Triclinic C10H6Br2AuI4N2 from first principles

C10H6Br2AuI4N2 was derived from C10H6Br2CuI4N2 (P-1) by replacing Cu by Au.

Method
Structure relaxed by r2SCAN+D3(BJ) in our DFT code. Relaxed separately: rVV10 (our DFT code).

Computing times, on virtual CPUs of a shared AMD EPYC server
Method | k-points | One run
r2SCAN+D3(BJ) (our DFT code) | 6×4×5 | 3.6 min on 2 CPUs
r2SCAN+D3(BJ) (VASP) | 6×4×5 | not given
rVV10 (our DFT code) | 6×4×5 | 2.6 min on 2 CPUs
TASK (VASP) | 6×4×5 | not given
r2SCAN (our DFT code) | 6×4×5 | 2.4 min on 2 CPUs
HSE06+D3(BJ) (our DFT code) | 6×4×5 | 3.1 min on 12 CPUs
One run is the wall time to compute the 25-atom cell from scratch, at fixed geometry with those k-points, plus any analysis of its bands, orbitals and charges, which differs between methods.

The formation energy's elemental references include the Br2 molecule, diamond-cubic C and the I2 molecule. The density of states is a broadened average over interpolated bands, and can be 20% or more from the value at the Fermi level itself. A review of the runs doubts the band gap, density of states and formation energy, as a missing or small moment may come from starting with too little spin, or none.

Structure
Triclinic, P-1 (No. 2), with a = 6.749 Å, b = 8.664 Å, c = 8.751 Å, α = 68.9°, β = 72.7°, γ = 88.3°
H 2i (0.169, 0.023, 0.142), 2i (0.361, 0.418, 0.269), 2i (0.814, 0.023, 0.330)
C 2i (0.294, 0.222, 0.189), 2i (0.101, 0.777, 0.606), 2i (0.138, 0.110, 0.207), 2i (0.246, 0.330, 0.277), 2i (0.938, 0.110, 0.312)
N 2i (0.051, 0.330, 0.377)
Au 1g (0, 1/2, 1/2)
Br 2i (0.107, 0.285, 0.766)
I 2i (0.598, 0.237, 0.546), 2i (0.600, 0.236, 0.033)

Properties
Property | Method and value
Formation energy (eV/atom) | r2SCAN+D3(BJ) gives −0.009, rVV10 gives −0.057
Volume per atom (Å³) | r2SCAN+D3(BJ) gives 18.16, rVV10 gives 17.97
Density of states within 0.4 eV of E_F (states/eV per atom) | r2SCAN+D3(BJ) gives 0.11, rVV10 gives 0.11

It has no band gap in r2SCAN+D3(BJ), and the states at the Fermi level are mainly Br p and Au d. It has none in HSE06+D3(BJ) either.